Relaxed structures from a DFT study of interstitial Cu in BN (F-43m)

They can include metastable forms and reference structures, such as a clean host or a free molecule. Learned potentials proposed many of the starting structures, and made any amorphous part.

A periodic cell (B140CuN140, charge -1), relaxed in r2SCAN:
281
Lattice="0 -10.829 -7.2194 10.829 7.2194 0 7.2194 0 10.829" pbc="T T T"
N 0.9 -9.925 -6.317
N 2.704 -8.119 -6.318
N 9.927 -4.511 -6.317
B 3.603 -9.015 -5.417
B 1.792 -7.212 -5.422
B 5.413 -7.217 -5.416
B 7.219 -5.416 -5.414
B 9.021 -3.613 -5.413
B 10.823 -1.805 -5.413
N 2.694 -9.912 -4.515
N 0.892 -8.121 -4.513
N 4.509 -8.12 -4.517
N 2.697 -6.316 -4.518
N 6.319 -6.32 -4.514
N 4.513 -4.517 -4.507
N 8.122 -4.517 -4.51
N 6.316 -2.716 -4.501
N 9.923 -2.713 -4.511
B 1.793 -9.019 -3.615
B 3.599 -7.22 -3.62
B 7.224 -7.223 -3.615
B 1.79 -5.41 -3.621
B 5.411 -5.422 -3.613
B 9.029 -5.417 -3.611
B 3.626 -3.607 -3.588
B 7.219 -3.618 -3.604
B 10.829 -3.611 -3.611
B 5.421 -1.808 -3.594
B 9.02 -1.815 -3.602
B 10.815 -0.011 -3.602
N 2.696 -8.121 -2.714
N 6.32 -8.13 -2.719
N 4.504 -6.329 -2.721
N 8.129 -6.323 -2.713
N 2.699 -4.517 -2.712
N 6.318 -4.523 -2.707
N 9.931 -4.516 -2.709
N 4.527 -2.71 -2.688
N 8.121 -2.717 -2.701
N 11.727 -2.709 -2.709
N 6.321 -0.908 -2.693
N 9.92 -0.915 -2.698
N 8.116 0.897 -2.697
N 11.721 0.899 -2.711
B 3.6 -9.022 -1.809
B 5.409 -7.243 -1.829
B 3.594 -5.428 -1.822
B 7.22 -5.432 -1.814
B 10.839 -5.417 -1.81
B 1.792 -3.611 -1.819
B 5.414 -3.622 -1.802
B 9.024 -3.619 -1.802
B 12.635 -3.612 -1.811
B 3.615 -1.804 -1.796
B 7.221 -1.813 -1.796
B 10.821 -1.812 -1.802
B 5.421 0 -1.796
B 9.022 -0.005 -1.801
B 12.623 -0.004 -1.813
B 7.219 1.81 -1.804
B 10.82 1.805 -1.813
N 4.502 -8.13 -0.912
N 8.136 -8.13 -0.91
N 6.314 -6.368 -0.948
N 2.693 -6.328 -0.914
N 9.941 -6.324 -0.912
N 4.495 -4.538 -0.931
N 8.126 -4.525 -0.907
N 11.742 -4.514 -0.915
N 2.687 -2.711 -0.921
N 6.317 -2.72 -0.897
N 9.924 -2.715 -0.9
N 13.53 -2.71 -0.907
N 0.904 -0.896 -0.9
N 4.518 -0.904 -0.891
N 8.122 -0.904 -0.901
N 11.724 -0.909 -0.908
N 6.323 0.915 -0.906
N 9.924 0.902 -0.906
N 8.123 2.715 -0.904
N 11.72 2.706 -0.913
N 9.927 4.518 -0.905
B 5.4 -5.492 -0.07
B 5.411 -9.014 0.01
B 3.592 -7.242 -0.013
B 7.226 -7.247 -0.021
B 9.038 -5.43 -0.012
B 12.642 -5.413 -0.006
B 3.573 -3.623 -0.038
B 7.204 -3.633 -0.007
B 10.839 -3.62 -0.011
B 14.435 -3.608 0
B 1.804 -1.803 -0.004
B 5.422 -1.818 0.007
B 9.019 -1.81 0.006
B 12.625 -1.814 -0.003
B 3.615 0.003 0.006
B 7.226 0.024 -0.015
B 10.825 -0.006 -0.005
B 5.419 1.811 -0.001
B 9.029 1.814 -0.005
B 12.617 1.794 -0.016
B 7.222 3.614 -0.001
B 10.829 3.614 -0.008
B 9.024 5.417 -0.002
N 6.298 -4.645 0.776
N 6.314 -8.124 0.905
N 4.484 -6.361 0.88
N 8.133 -6.372 0.857
N 11.745 -6.318 0.897
N 2.677 -4.532 0.882
N 9.96 -4.519 0.867
N 13.537 -4.512 0.902
N 4.464 -2.74 0.852
N 8.106 -2.705 0.921
N 11.729 -2.714 0.899
N 15.336 -2.708 0.905
N 2.711 -0.902 0.902
N 6.328 -0.852 0.875
N 9.931 -0.901 0.902
N 13.52 -0.919 0.897
N 4.512 0.917 0.902
N 8.137 0.924 0.898
N 11.723 0.895 0.894
N 6.322 2.713 0.902
N 9.934 2.716 0.897
N 8.125 4.515 0.902
N 11.732 4.515 0.897
B 5.195 -3.904 1.585
B 7.221 -9.016 1.814
B 5.403 -7.231 1.802
B 9.037 -7.234 1.797
B 7.243 -5.477 1.754
B 10.839 -5.422 1.797
B 9.038 -3.642 1.787
B 12.629 -3.614 1.805
B 16.242 -3.606 1.808
B 3.615 -1.814 1.805
B 10.821 -1.815 1.811
B 14.429 -1.813 1.804
B 7.307 -1.625 1.799
B 1.804 0.003 1.803
B 5.415 0.026 1.8
B 9.074 0.048 1.812
B 12.609 -0.026 1.801
B 14.367 1.731 1.791
B 7.229 1.814 1.803
B 10.845 1.818 1.801
B 9.032 3.614 1.801
B 12.635 3.607 1.795
B 10.832 5.416 1.801
N 8.248 -4.667 2.533
B 6.142 -3.345 2.532
N 6.314 -9.924 2.712
N 8.122 -8.121 2.711
N 6.303 -6.335 2.702
N 9.959 -6.349 2.7
N 4.383 -4.641 2.688
N 11.732 -4.515 2.707
N 15.339 -4.51 2.709
N 9.93 -2.71 2.716
N 13.53 -2.714 2.71
N 11.723 -0.914 2.71
N 15.327 -0.917 2.708
N 4.486 -0.848 2.711
N 8.218 -0.797 2.72
N 6.326 0.917 2.708
N 9.964 0.938 2.709
N 13.491 0.853 2.703
N 8.134 2.714 2.705
N 11.743 2.715 2.703
N 9.934 4.515 2.705
N 13.539 4.51 2.699
N 11.733 6.317 2.704
N 6.454 -2.148 2.842
B 7.219 -10.826 3.61
B 9.024 -9.019 3.612
B 7.21 -7.218 3.609
B 10.838 -7.226 3.607
B 5.358 -5.475 3.637
B 9.031 -5.435 3.573
B 12.632 -5.414 3.61
B 10.822 -3.611 3.614
B 14.434 -3.613 3.612
B 12.623 -1.818 3.616
B 16.235 -1.808 3.613
B 3.592 0.027 3.606
B 10.858 0.023 3.621
B 14.409 -0.034 3.617
B 7.254 0.053 3.635
B 5.415 1.808 3.606
B 9.047 1.822 3.613
B 12.637 1.801 3.61
B 10.842 3.614 3.607
B 14.432 3.595 3.59
B 12.641 5.416 3.605
Cu 7.348 -3.638 3.742
B 9.081 -1.752 3.661
B 5.411 -1.62 3.692
N 8.108 -6.321 4.506
N 11.733 -6.317 4.513
N 9.927 -4.506 4.51
N 13.534 -4.514 4.516
N 4.529 -2.695 4.491
N 11.731 -2.711 4.523
N 15.335 -2.714 4.517
N 13.52 -0.925 4.522
N 17.136 -0.911 4.516
N 9.989 -0.845 4.534
N 15.29 0.845 4.524
N 4.505 0.921 4.516
N 8.149 0.932 4.528
N 11.753 0.916 4.523
N 9.945 2.716 4.513
N 13.539 2.706 4.515
N 11.742 4.514 4.507
N 13.537 6.323 4.505
N 6.136 -4.664 4.643
N 6.333 -0.791 4.603
N 8.316 -2.501 4.709
B 7.175 -5.434 5.425
B 10.819 -5.41 5.41
B 5.392 -3.633 5.429
B 12.63 -3.614 5.422
B 10.851 -1.793 5.438
B 14.431 -1.817 5.424
B 9.053 0.027 5.439
B 12.639 -0.003 5.427
B 16.226 -0.021 5.427
B 7.231 1.814 5.42
B 10.847 1.814 5.421
B 14.429 1.794 5.428
B 9.037 3.608 5.411
B 12.645 3.611 5.413
B 14.447 5.419 5.407
B 9.058 -3.558 5.453
B 7.269 -1.747 5.471
B 5.422 0.052 5.458
N 8.11 -4.503 6.319
N 6.321 -2.699 6.322
N 11.748 -0.898 6.337
N 15.331 -0.92 6.331
N 6.321 0.939 6.347
N 9.95 0.919 6.333
N 13.533 0.897 6.331
N 17.13 0.867 6.348
N 11.746 2.711 6.321
N 13.543 4.517 6.313
N 15.341 6.329 6.323
N 9.978 -2.696 6.374
N 8.142 -0.84 6.379
N 15.305 2.707 6.351
B 7.215 -3.603 7.213
B 9.041 -1.786 7.244
B 7.23 0.032 7.25
B 10.842 0.005 7.235
B 14.437 -0.006 7.231
B 9.039 1.809 7.227
B 12.64 1.806 7.23
B 16.232 1.799 7.228
B 10.843 3.609 7.219
B 14.431 3.61 7.229
B 16.249 5.419 7.217
N 8.119 -2.699 8.122
N 6.317 -0.891 8.129
N 9.94 -0.89 8.143
N 8.13 0.923 8.144
N 11.74 0.903 8.133
N 9.944 2.702 8.122
N 13.534 2.713 8.132
N 17.139 2.709 8.121
N 15.341 4.518 8.124
B 7.22 -1.798 9.023
B 9.031 0.011 9.037
B 10.839 1.805 9.031
B 12.637 3.61 9.027
B 16.243 3.615 9.021
B 14.44 5.417 9.024
N 9.933 0.907 9.935
N 11.742 2.705 9.931
N 13.538 4.515 9.928

A periodic cell (B140CuN140, net moment 1 μB), relaxed in r2SCAN:
281
Lattice="0 -10.829 -7.2194 10.829 7.2194 0 7.2194 0 10.829" pbc="T T T"
N 0.887 -9.895 -6.303
N 2.706 -8.127 -6.324
N 9.895 -4.498 -6.306
B 3.606 -9.025 -5.414
B 1.804 -7.227 -5.424
B 5.418 -7.225 -5.424
B 7.221 -5.414 -5.42
B 9.009 -3.6 -5.411
B 10.819 -1.787 -5.407
N 2.703 -9.898 -4.481
N 0.897 -8.113 -4.506
N 4.516 -8.127 -4.522
N 2.712 -6.338 -4.535
N 6.323 -6.323 -4.523
N 4.527 -4.527 -4.535
N 8.117 -4.51 -4.512
N 6.334 -2.71 -4.532
N 9.918 -2.7 -4.505
B 1.801 -9.007 -3.594
B 3.615 -7.229 -3.621
B 7.222 -7.222 -3.617
B 1.814 -5.446 -3.642
B 5.428 -5.426 -3.623
B 9.011 -5.412 -3.598
B 3.635 -3.634 -3.644
B 7.227 -3.612 -3.616
B 10.816 -3.597 -3.584
B 9.021 -1.8 -3.607
B 10.826 0.003 -3.607
N 2.734 -4.584 -2.773
N 4.584 -2.733 -2.77
N 2.708 -8.112 -2.702
N 6.321 -8.127 -2.72
N 4.529 -6.337 -2.723
N 8.12 -6.318 -2.708
N 6.336 -4.528 -2.719
N 9.918 -4.508 -2.695
N 8.122 -2.707 -2.706
N 11.725 -2.695 -2.695
N 6.324 -0.906 -2.711
N 9.923 -0.898 -2.703
N 8.123 0.905 -2.705
N 11.733 0.902 -2.711
B 3.608 -9.019 -1.807
B 5.426 -7.23 -1.814
B 3.644 -5.45 -1.819
B 7.229 -5.425 -1.807
B 10.825 -5.413 -1.8
B 1.892 -3.735 -1.847
B 5.452 -3.643 -1.816
B 9.021 -3.609 -1.799
B 12.628 -3.604 -1.802
B 3.732 -1.89 -1.846
B 7.223 -1.808 -1.805
B 10.825 -1.798 -1.799
B 5.417 -0.009 -1.806
B 9.025 0.003 -1.803
B 12.636 0.005 -1.803
B 7.22 1.804 -1.805
B 10.835 1.806 -1.806
N 2.993 -2.992 -1.065
Cu 1.794 -1.818 -1.028
N 4.512 -8.118 -0.909
N 8.126 -8.112 -0.924
N 2.717 -6.319 -0.905
N 6.338 -6.338 -0.908
N 9.928 -6.318 -0.902
N 4.585 -4.584 -0.904
N 8.124 -4.516 -0.9
N 11.729 -4.51 -0.901
N 6.326 -2.719 -0.904
N 9.924 -2.704 -0.898
N 13.53 -2.701 -0.906
N 4.519 -0.928 -0.904
N 8.123 -0.902 -0.901
N 11.729 -0.896 -0.9
N 6.317 0.897 -0.904
N 9.929 0.907 -0.902
N 8.124 2.71 -0.904
N 11.755 2.703 -0.904
N 9.924 4.535 -0.905
B 5.406 -9.014 -0.01
B 3.612 -7.219 -0.001
B 7.227 -7.222 -0.009
B 5.449 -5.447 -0.003
B 9.026 -5.417 0
B 12.632 -5.414 -0.001
B 3.688 -3.686 0.006
B 7.226 -3.618 0.003
B 10.828 -3.608 0.001
B 14.427 -3.603 -0.01
B 5.425 -1.821 0.007
B 9.024 -1.805 0.002
B 12.629 -1.799 -0.002
B 3.604 -0.016 0.008
B 7.221 -0.004 0
B 10.83 0.004 0.002
B 5.414 1.799 -0.003
B 9.027 1.807 0
B 12.647 1.8 0.008
B 7.22 3.609 -0.004
B 10.841 3.617 0.009
B 9.012 5.429 0.004
B 1.566 -1.563 0.66
N 6.306 -8.107 0.891
N 4.517 -6.321 0.903
N 8.126 -6.32 0.901
N 11.732 -6.318 0.901
N 2.721 -4.526 0.913
N 6.33 -4.523 0.908
N 9.928 -4.514 0.902
N 13.532 -4.509 0.897
N 4.532 -2.724 0.915
N 8.125 -2.71 0.904
N 11.73 -2.705 0.901
N 15.32 -2.691 0.889
N 6.321 -0.908 0.904
N 9.927 -0.9 0.902
N 13.529 -0.896 0.899
N 4.511 0.895 0.898
N 8.123 0.902 0.9
N 11.733 0.905 0.905
N 6.318 2.703 0.896
N 9.93 2.711 0.9
N 8.12 4.513 0.899
N 2.782 -0.859 1.049
N 11.686 4.441 1.049
B 7.19 -8.992 1.793
B 5.406 -7.212 1.804
B 9.024 -7.22 1.801
B 7.225 -5.419 1.807
B 10.83 -5.417 1.802
B 5.427 -3.62 1.813
B 9.027 -3.612 1.805
B 12.632 -3.607 1.801
B 16.208 -3.577 1.791
B 7.224 -1.81 1.807
B 10.829 -1.804 1.804
B 14.426 -1.791 1.8
B 5.419 -0.007 1.808
B 9.025 -0.001 1.804
B 12.632 0.003 1.806
B 7.222 1.802 1.8
B 10.832 1.803 1.81
B 14.444 1.798 1.811
B 9.021 3.613 1.808
B 3.654 -1.818 1.854
B 1.786 0.039 1.853
B 12.646 3.568 1.854
B 10.789 5.432 1.853
N 6.249 -9.858 2.704
N 8.113 -8.117 2.702
N 6.315 -6.316 2.708
N 9.928 -6.321 2.703
N 4.516 -4.517 2.714
N 8.127 -4.516 2.708
N 11.733 -4.514 2.702
N 15.333 -4.502 2.698
N 6.326 -2.713 2.713
N 9.929 -2.709 2.705
N 13.532 -2.702 2.702
N 4.537 -0.907 2.736
N 8.124 -0.904 2.706
N 11.731 -0.901 2.706
N 15.318 -0.88 2.705
N 6.32 0.9 2.703
N 9.927 0.901 2.706
N 13.532 0.904 2.712
N 8.123 2.705 2.702
N 11.734 2.685 2.736
N 9.899 4.514 2.738
N 13.545 4.502 2.734
N 11.716 6.331 2.764
B 9.01 -9.017 3.614
B 7.213 -7.216 3.609
B 10.829 -7.225 3.603
B 5.415 -5.416 3.613
B 9.027 -5.42 3.606
B 12.636 -5.417 3.601
B 7.224 -3.614 3.611
B 10.832 -3.613 3.604
B 14.435 -3.603 3.604
B 17.979 -3.541 3.624
B 5.428 -1.808 3.623
B 9.027 -1.808 3.607
B 12.634 -1.803 3.606
B 16.212 -1.771 3.605
B 3.61 0.006 3.619
B 7.222 -0.002 3.606
B 10.83 -0.002 3.609
B 14.429 0.01 3.611
B 5.416 1.801 3.601
B 9.026 1.804 3.606
B 12.632 1.794 3.626
B 10.824 3.606 3.622
B 14.444 3.602 3.624
B 12.629 5.416 3.634
N 8.121 -6.32 4.508
N 11.736 -6.324 4.501
N 6.318 -4.515 4.512
N 9.931 -4.519 4.504
N 13.54 -4.514 4.501
N 4.515 -2.71 4.518
N 8.126 -2.711 4.51
N 11.736 -2.71 4.504
N 15.333 -2.696 4.508
N 6.323 -0.903 4.515
N 9.929 -0.905 4.508
N 13.535 -0.9 4.51
N 17.134 -0.888 4.516
N 4.511 0.907 4.51
N 8.124 0.903 4.504
N 11.732 0.894 4.519
N 15.338 0.906 4.517
N 9.926 2.705 4.514
N 13.537 2.703 4.523
N 11.728 4.508 4.522
N 13.533 6.321 4.516
B 7.22 -5.417 5.41
B 10.835 -5.427 5.398
B 5.415 -3.613 5.414
B 9.028 -3.618 5.405
B 12.644 -3.614 5.399
B 7.22 -1.806 5.409
B 10.837 -1.809 5.405
B 14.442 -1.801 5.407
B 5.408 0.004 5.404
B 9.026 0.002 5.405
B 12.636 -0.004 5.415
B 16.24 0.008 5.418
B 7.22 1.809 5.399
B 10.83 1.802 5.413
B 14.439 1.804 5.421
B 9.025 3.614 5.407
B 12.632 3.605 5.421
B 14.431 5.415 5.41
N 8.125 -4.521 6.307
N 6.312 -2.708 6.309
N 9.938 -2.718 6.3
N 8.118 -0.897 6.302
N 11.739 -0.908 6.309
N 15.34 -0.898 6.318
N 6.307 0.914 6.297
N 9.929 0.904 6.308
N 13.536 0.901 6.32
N 17.145 0.908 6.32
N 11.73 2.703 6.32
N 15.342 2.708 6.321
N 13.533 4.511 6.317
N 15.321 6.321 6.297
B 7.219 -3.615 7.207
B 9.027 -1.808 7.18
B 12.666 -1.814 7.19
B 7.2 0.02 7.184
B 10.835 -0.002 7.208
B 14.441 0.001 7.22
B 9.022 1.83 7.188
B 12.633 1.8 7.221
B 16.244 1.807 7.222
B 10.83 3.609 7.219
B 14.435 3.608 7.22
B 16.212 5.421 7.187
N 8.125 -2.708 8.083
N 6.246 -0.88 8.055
N 9.927 -0.908 8.086
N 11.729 0.894 8.123
N 8.101 0.969 8.056
N 9.927 2.708 8.116
N 13.534 2.704 8.122
N 17.151 2.712 8.123
N 15.336 4.514 8.115
B 7.097 -1.733 8.966
B 8.955 0.116 8.967
B 10.826 1.8 9.021
B 12.633 3.606 9.021
B 16.243 3.614 9.022
B 14.435 5.418 9.018
N 7.84 -0.622 9.741
N 9.904 0.899 9.925
N 11.729 2.7 9.922
N 13.537 4.51 9.921

A periodic cell (B140CuN140, charge +2, net moment 1 μB), relaxed in r2SCAN:
281
Lattice="0 -10.829 -7.2194 10.829 7.2194 0 7.2194 0 10.829" pbc="T T T"
B 10.824 -3.612 -7.215
N 0.899 -9.929 -6.315
N 2.705 -8.128 -6.313
N 9.923 -4.512 -6.315
B 3.609 -9.03 -5.41
B 1.804 -7.249 -5.397
B 5.42 -7.224 -5.411
B 7.217 -5.413 -5.415
B 9.023 -3.613 -5.412
B 10.826 -1.815 -5.411
N 2.707 -9.928 -4.51
N 0.902 -8.13 -4.505
N 4.508 -8.119 -4.512
N 2.708 -6.323 -4.504
N 6.312 -6.314 -4.513
N 4.508 -4.502 -4.508
N 8.12 -4.512 -4.51
N 6.354 -2.694 -4.469
N 9.926 -2.709 -4.509
B 1.806 -9.032 -3.604
B 3.612 -7.228 -3.598
B 7.217 -7.218 -3.611
B 1.806 -5.43 -3.579
B 5.419 -5.417 -3.603
B 9.024 -5.416 -3.613
B 3.615 -3.609 -3.586
B 7.236 -3.607 -3.594
B 10.829 -3.613 -3.611
B 5.423 -1.786 -3.586
B 9.031 -1.805 -3.605
B 10.833 -0.005 -3.602
N 2.708 -8.125 -2.704
N 6.312 -8.119 -2.707
N 4.51 -6.316 -2.706
N 8.117 -6.318 -2.711
N 2.707 -4.514 -2.698
N 6.316 -4.512 -2.705
N 9.927 -4.514 -2.708
N 4.511 -2.702 -2.702
N 8.132 -2.706 -2.696
N 11.733 -2.711 -2.706
N 6.323 -0.893 -2.695
N 9.932 -0.902 -2.705
N 8.128 0.903 -2.706
N 11.734 0.897 -2.698
B 3.61 -9.026 -1.804
B 5.41 -7.221 -1.805
B 3.61 -5.419 -1.798
B 7.215 -5.419 -1.812
B 10.829 -5.42 -1.814
B 1.803 -3.609 -1.792
B 5.41 -3.61 -1.807
B 9.029 -3.611 -1.81
B 12.637 -3.613 -1.81
B 3.606 -1.8 -1.797
B 7.223 -1.801 -1.805
B 10.835 -1.805 -1.809
B 5.415 0.008 -1.797
B 9.03 0.004 -1.807
B 12.638 -0.006 -1.798
B 7.226 1.802 -1.804
B 10.831 1.805 -1.797
N 4.51 -8.123 -0.902
N 8.116 -8.12 -0.903
N 2.707 -6.319 -0.899
N 6.313 -6.319 -0.903
N 9.921 -6.324 -0.912
N 4.512 -4.513 -0.9
N 8.116 -4.516 -0.911
N 11.735 -4.518 -0.909
N 2.706 -2.706 -0.899
N 6.308 -2.707 -0.911
N 9.931 -2.707 -0.906
N 13.539 -2.71 -0.905
N 0.898 -0.9 -0.897
N 4.51 -0.899 -0.899
N 8.125 -0.896 -0.905
N 11.735 -0.906 -0.9
N 6.319 0.905 -0.898
N 9.933 0.902 -0.901
N 8.131 2.699 -0.901
N 11.732 2.707 -0.899
N 9.926 4.513 -0.899
B 5.408 -9.025 0
B 3.608 -7.223 -0.001
B 7.208 -7.229 -0.009
B 5.405 -5.424 -0.009
B 9.018 -5.425 -0.026
B 12.644 -5.433 -0.025
B 3.606 -3.61 0
B 7.199 -3.613 -0.034
B 10.839 -3.613 -0.022
B 14.454 -3.613 -0.016
B 1.802 -1.804 0.005
B 5.408 -1.803 -0.005
B 9.028 -1.791 -0.027
B 12.643 -1.805 -0.006
B 3.606 0.001 0.003
B 7.221 0.007 -0.002
B 10.838 0.007 -0.007
B 5.417 1.804 0.003
B 9.031 1.808 -0.003
B 12.635 1.805 0.002
B 7.236 3.595 -0.002
B 10.829 3.612 0.004
B 9.023 5.414 0.004
N 11.729 -6.372 0.847
N 6.312 -8.124 0.901
N 4.51 -6.32 0.901
N 8.119 -6.318 0.902
N 2.708 -4.512 0.902
N 6.319 -4.515 0.904
N 9.923 -4.516 0.879
N 13.575 -4.526 0.859
N 4.512 -2.708 0.901
N 8.089 -2.7 0.857
N 11.731 -2.718 0.9
N 15.339 -2.708 0.902
N 2.707 -0.902 0.904
N 6.312 -0.899 0.9
N 9.93 -0.898 0.897
N 13.535 -0.906 0.904
N 4.51 0.903 0.904
N 8.123 0.909 0.899
N 11.734 0.902 0.904
N 6.317 2.707 0.903
N 9.928 2.709 0.903
N 8.12 4.512 0.904
N 11.731 4.513 0.904
B 9.001 -3.579 1.646
B 10.853 -5.481 1.74
B 12.671 -3.652 1.749
B 7.21 -9.033 1.805
B 5.404 -7.23 1.796
B 9.016 -7.245 1.797
B 7.178 -5.465 1.754
B 5.397 -3.613 1.795
B 16.239 -3.61 1.808
B 3.605 -1.804 1.805
B 7.201 -1.788 1.788
B 10.863 -1.774 1.773
B 14.435 -1.809 1.805
B 1.803 -0.003 1.807
B 5.408 0.007 1.805
B 9.026 0.029 1.79
B 12.641 0.006 1.801
B 7.217 1.812 1.805
B 10.832 1.813 1.802
B 14.434 1.804 1.8
B 9.024 3.614 1.805
B 12.632 3.611 1.804
B 10.828 5.415 1.806
N 11.871 -4.727 2.493
N 9.776 -2.63 2.627
N 6.311 -9.93 2.708
N 8.113 -8.132 2.706
N 6.32 -6.315 2.704
N 9.921 -6.34 2.706
N 4.512 -4.513 2.703
N 8.16 -4.477 2.742
N 15.34 -4.515 2.706
N 6.309 -2.704 2.702
N 13.527 -2.717 2.715
N 4.512 -0.901 2.708
N 8.089 -0.857 2.699
N 11.73 -0.901 2.715
N 15.34 -0.902 2.706
N 6.306 0.914 2.708
N 9.926 0.91 2.704
N 13.54 0.904 2.706
N 8.119 2.71 2.706
N 11.733 2.708 2.706
N 9.925 4.512 2.707
N 13.537 4.512 2.706
N 11.731 6.316 2.708
B 9.02 -9.035 3.613
B 7.197 -7.255 3.608
B 10.835 -7.241 3.613
B 8.999 -5.573 3.642
B 12.67 -5.47 3.57
B 5.403 -5.418 3.604
B 7.118 -3.608 3.608
B 9.178 -3.611 3.608
Cu 11.171 -3.61 3.609
B 14.438 -3.612 3.611
B 5.399 -1.796 3.61
B 16.236 -1.814 3.61
B 9.001 -1.647 3.577
B 3.607 0.001 3.61
B 7.199 0.035 3.61
B 10.836 0.022 3.607
B 14.454 0.015 3.611
B 5.408 1.813 3.611
B 9.022 1.816 3.607
B 12.637 1.808 3.606
B 10.828 3.611 3.606
B 14.434 3.61 3.605
B 12.632 5.414 3.607
B 12.671 -1.75 3.65
N 8.088 -6.363 4.521
N 11.728 -6.318 4.505
N 6.313 -4.513 4.513
N 13.526 -4.504 4.505
N 4.514 -2.707 4.509
N 8.16 -2.742 4.476
N 15.338 -2.708 4.516
N 6.323 -0.904 4.51
N 9.922 -0.879 4.513
N 13.575 -0.861 4.524
N 17.135 -0.913 4.513
N 4.513 0.902 4.512
N 8.115 0.913 4.513
N 11.735 0.904 4.51
N 15.354 0.911 4.511
N 9.924 2.708 4.509
N 13.541 2.706 4.507
N 11.732 4.509 4.509
N 13.538 6.315 4.509
N 9.776 -4.591 4.591
N 11.871 -2.493 4.727
B 7.203 -5.43 5.431
B 10.86 -5.446 5.448
B 5.402 -3.604 5.419
B 14.458 -1.794 5.428
B 5.41 0.009 5.416
B 9.017 0.025 5.422
B 12.645 0.023 5.43
B 16.245 -0.002 5.417
B 7.212 1.813 5.415
B 10.827 1.804 5.408
B 14.443 1.81 5.414
B 9.019 3.609 5.406
B 12.635 3.604 5.405
B 14.438 5.415 5.409
B 12.67 -3.569 5.471
B 7.181 -1.755 5.462
B 10.853 -1.739 5.479
B 9.001 -3.641 5.572
N 6.325 -2.705 6.312
N 9.922 -2.704 6.341
N 8.12 -0.902 6.316
N 15.352 -0.896 6.325
N 6.314 0.904 6.317
N 9.92 0.909 6.321
N 13.546 0.912 6.322
N 17.147 0.901 6.321
N 11.732 2.692 6.301
N 15.349 2.709 6.316
N 13.544 4.503 6.304
N 15.352 6.316 6.306
N 8.091 -4.52 6.362
N 11.729 -0.847 6.372
B 9.017 -1.795 7.246
B 7.209 0.009 7.229
B 10.829 0.028 7.247
B 14.445 0.005 7.224
B 9.015 1.805 7.22
B 12.637 1.806 7.219
B 16.244 1.805 7.226
B 10.829 3.583 7.191
B 14.443 3.607 7.216
B 16.242 5.421 7.224
B 7.202 -3.607 7.253
N 8.116 -2.704 8.133
N 6.315 -0.901 8.123
N 9.921 -0.895 8.131
N 8.115 0.901 8.123
N 11.731 0.919 8.138
N 9.919 2.702 8.117
N 13.545 2.7 8.117
N 17.142 2.708 8.132
N 15.353 4.507 8.114
B 7.214 -1.801 9.036
B 9.018 0.001 9.033
B 10.826 1.807 9.03
B 12.644 3.588 9.009
B 16.245 3.608 9.032
B 14.458 5.403 9.013
N 9.922 0.903 9.93
N 11.733 2.706 9.928
N 13.574 4.472 9.915

A periodic cell (B64CuN64, charge +2, net moment 1 μB), relaxed in r2SCAN with forces of up to 0.19 eV/Å left:
129
Lattice="-7.2194 0 7.2194 0 7.2194 7.2194 -7.2194 7.2194 0" pbc="T T T"
B -5.394 3.825 1.822
B -7.212 5.441 1.814
B -8.966 7.187 1.826
B -3.305 1.648 2.015
N -2.647 2.726 2.743
N -6.297 6.327 2.717
N -8.095 8.121 2.72
N -4.473 4.58 2.753
B -7.205 3.624 3.626
B -3.587 3.632 3.641
B -8.992 5.4 3.621
B -5.395 5.44 3.635
B -7.198 7.214 3.615
B -5.391 1.816 3.709
B -10.76 7.154 3.68
B -8.966 9.017 3.654
N -4.482 2.718 4.533
N -6.295 4.513 4.517
N -2.683 4.523 4.526
N -8.099 6.31 4.515
N -4.49 6.324 4.52
N -9.888 8.114 4.532
N -6.303 8.119 4.512
N -8.099 9.934 4.521
B -7.203 1.815 5.432
B -8.997 3.612 5.416
B -5.396 3.617 5.431
B -10.801 5.429 5.41
B -7.204 5.398 5.41
B -3.59 5.42 5.428
B -12.611 7.225 5.432
B -9.003 7.209 5.421
B -5.408 7.182 5.383
B -10.799 9.023 5.437
B -7.237 9.013 5.384
B -9.005 10.839 5.429
N -6.296 2.713 6.325
N -8.101 4.511 6.319
N -4.491 4.513 6.324
N -9.901 6.321 6.32
N -6.306 6.295 6.306
N -2.694 6.327 6.332
N -11.708 8.127 6.323
N -8.116 8.112 6.307
N -4.507 8.105 6.293
N -9.905 9.932 6.323
N -6.319 9.941 6.291
N -8.104 11.741 6.325
B -5.613 8.842 6.927
B -8.992 1.826 7.227
B -7.198 3.611 7.225
B -10.741 3.736 7.151
B -8.991 5.428 7.22
B -5.402 5.389 7.216
B -12.616 5.459 7.21
B -7.263 7.15 7.175
B -14.417 7.237 7.229
B -10.803 7.229 7.225
B -3.591 7.205 7.233
B -12.611 9.03 7.229
B -9.018 9.024 7.22
B -10.809 10.829 7.232
B -7.217 10.849 7.232
B -9.006 12.641 7.232
N -8.101 2.716 8.132
N -6.3 4.511 8.128
N -9.86 4.566 8.134
N -11.705 6.332 8.126
N -8.109 6.309 8.125
N -4.49 6.292 8.129
N -6.422 8.039 8.067
N -13.516 8.132 8.13
N -9.904 8.128 8.128
N -2.658 8.109 8.143
N -11.711 9.931 8.13
N -8.114 9.937 8.122
N -4.416 10.409 8.105
N -9.903 11.734 8.13
N -6.327 11.793 8.115
N -8.1 13.544 8.128
Cu -5.043 8.986 8.656
B -8.978 3.634 9.028
B -7.212 5.399 9.03
B -10.785 5.461 9.04
B -5.409 7.047 9.046
B -12.613 7.231 9.032
B -9.01 7.225 9.031
B -14.412 9.031 9.034
B -10.811 9.03 9.033
B -7.292 9.037 9.035
B -12.613 10.827 9.033
B -9.011 10.838 9.039
B -10.795 12.608 9.044
N -8.098 4.519 9.94
N -9.897 6.341 9.943
N -6.309 6.295 9.949
N -11.712 8.129 9.935
N -8.111 8.127 9.938
N -13.517 9.932 9.936
N -9.907 9.93 9.934
N -6.297 9.944 9.94
N -11.71 11.728 9.939
N -8.096 11.734 9.931
N -9.889 13.518 9.941
N -4.423 8.049 10.055
B -9.001 5.43 10.843
B -10.807 7.237 10.84
B -7.207 7.228 10.848
B -12.613 9.029 10.83
B -9.011 9.036 10.844
B -14.413 10.837 10.836
B -10.803 10.831 10.838
B -12.607 12.619 10.853
N -8.104 6.33 11.745
N -9.908 8.136 11.745
N -6.299 8.126 11.747
N -11.713 9.933 11.737
N -8.098 9.932 11.738
N -13.518 11.737 11.74
N -9.9 11.732 11.737
N -11.705 13.529 11.748
B -9.007 7.235 12.65
B -10.806 9.043 12.629
B -12.604 10.85 12.618
B -14.421 12.647 12.644
N -8.107 8.137 13.548
N -9.91 9.94 13.545
N -11.712 11.784 13.499
N -13.522 13.556 13.538
